Crystal record: Cs3NaCl4 (Pm-3m)

Cs3NaCl4 was modelled from NaCl (Fm-3m) by replacing 75% of the Na by Cs in an ordered pattern.

Method
Structure relaxed by PBEsol in the program VASP. Also run on that structure: the hybrid HSE06@PBE (GPAW) and r2SCAN+D3(BJ) (GPAW). Relaxed separately: LDA (Quantum ESPRESSO).

Computing times, on virtual CPUs of a shared Intel Xeon server
Method | k-points | One run
PBEsol (VASP) | 5×5×5 | not given
LDA (Quantum ESPRESSO) | 5×5×5 | not given
r2SCAN+D3(BJ) (GPAW) | 5×5×5 | 2.3 min on 2 CPUs
HSE06@PBE (GPAW) | 3×3×3 | 39 s on 4 CPUs
One run is the wall time to compute the 8-atom cell from scratch, at fixed geometry with those k-points, plus any analysis of its bands, orbitals and charges, which differs between methods.

A machine-learned potential finds that this structure, once disturbed, distorts and gains at least 46 meV per atom.

Structure
The crystal is cubic (Pm-3m). Its primitive cell in POSCAR format:
Cs3NaCl4
1.0
0 -6.7237 0
-6.7237 0 0
0 0 -6.7237
Cs Na Cl
3 1 4
Direct
0 0 0
0 0.5 0.5
0.5 0 0.5
0.5 0.5 0
0.5 0.5 0.5
0.5 0 0
0 0.5 0
0 0 0.5

Cs has 6 Cl at 3.36 Å; Na has 6 Cl at 3.36 Å.

Stability
At 0 K, PBEsol finds it unstable, with imaginary vibration at the zone centre (down to 109i cm⁻¹).

Properties
Property | Method and value
Band gap (eV) | PBEsol gives 4.05, HSE06@PBE gives 5.35, r2SCAN+D3(BJ) gives 4.77, LDA gives 3.82
Formation energy (eV/atom) | PBEsol gives −1.876
Volume per atom (Å³) | PBEsol gives 38.00, LDA gives 35.41
Bulk modulus (GPa) | PBEsol gives 16, LDA gives 20
Harmonic-mean electron mass (m_e) | PBEsol gives 0.477, LDA gives 0.452
Long-wavelength refractive index | PBEsol gives 1.58, LDA gives 1.62
Shear modulus (GPa) | PBEsol gives 7, LDA gives 8
Debye temperature from elasticity (K) | PBEsol gives 152, LDA gives 158

In PBEsol the gap is direct in this ordered cell; the valence edge is mainly Cl p.